Crystal record: HfTa4C5 (R-3m)

The starting structure is that of TaC (Fm-3m), with 1/5 of the Ta replaced by Hf in one ordered arrangement.

The geometry is from PBEsol (420 eV cutoff) under symmetry constraints. Values from the machine-learned potential PET-OMAD-S follow a separate relaxation.

Computing times, on virtual CPUs of a shared Intel Xeon (Granite Rapids) server
Method | k-points | One run
PBEsol | 11×11×11 | 1.9 min on 1 CPU
r2SCAN | 11×11×11 | 2.8 min on 1 CPU
PET-OMAD-S | n/a | under 1 s on 1 CPU
One run is the wall time to compute the 10-atom cell from scratch, at fixed geometry with those k-points, plus any analysis of its bands, orbitals and charges, which differs between methods.

The density of states is a broadened average over interpolated bands, and can be 20% or more from the value at the Fermi level itself. The formation energy's elemental references include diamond-cubic C. The k-mesh alone can make changes of about 3% in the density of states, so its trend here is hardly resolved.

Trigonal, R-3m (No. 166, hexagonal axes), with a = 3.162 Å, c = 38.694 Å
C 6c (0, 0, 0.2982), 6c (0, 0, 0.1009), 3b (0, 0, 1/2)
Hf 3a (0, 0, 0)
Ta 6c (0, 0, 0.4014), 6c (0, 0, 0.2000)

Formation energy (eV/atom): PBEsol gives −0.766, PET-OMAD-S gives −0.781
Volume per atom (Å³): PBEsol gives 11.17, PET-OMAD-S gives 11.16
Bulk modulus (GPa): PET-OMAD-S gives 291
Density of states at E_F (states/eV per atom): PBEsol gives 0.27
Highest phonon at Γ (cm⁻¹): PBEsol gives 687, PET-OMAD-S gives 689

It has no band gap in PBEsol, and the states at the Fermi level are mainly Ta d and C p.

A sample of this composition has been made, with a cell that fits Fm-3m (Deadmore, 1966).

At 0 K, PBEsol finds no imaginary vibration at the zone centre.